Hf2TiSe6 (R-3)

The starting structure is that of HfSe2 (P-3m1), with 1/3 of the Hf replaced by Ti in one ordered arrangement.

We optimised the atoms and lattice with plane-wave PBE+D3(BJ) in GPAW, keeping the symmetry.

Computing times, on virtual CPUs of a shared server
Method | k-points | One run
PBE+D3(BJ) (GPAW) | 6×6×6 | 3 min on 4 CPUs
One run is the wall time to compute the 9-atom cell from scratch, at fixed geometry with those k-points, plus any analysis of its bands, orbitals and charges, which differs between methods.

The density of states is a broadened average over interpolated bands, and can be 20% or more from the value at the Fermi level itself. The orbitals' densities at the program's own Fermi level add up to more than the PBE+D3(BJ) density of states. Two such values in three are over 10% too low, and some by half.

The crystal is trigonal (R-3). Its primitive cell in fractional coordinates:
a, b, c = 7.022, 7.022, 7.022 Å; α, β, γ = 53.43°, 53.43°, 53.43°
Ti 0 0 0
Se 0.764 0.0878 0.4108
Se 0.236 0.9122 0.5892
Se 0.4108 0.764 0.0878
Se 0.9122 0.5892 0.236
Se 0.0878 0.4108 0.764
Se 0.5892 0.236 0.9122
Hf 0.6668 0.6668 0.6668
Hf 0.3332 0.3332 0.3332

Method | Formation energy (eV/atom) | Volume per atom (Å³) | Density of states at E_F (states/eV per atom)
PBE+D3(BJ) | −1.249 | 23.02 | 0.14

It has no band gap in PBE+D3(BJ), and the states at the Fermi level are mainly Ti d and Se p.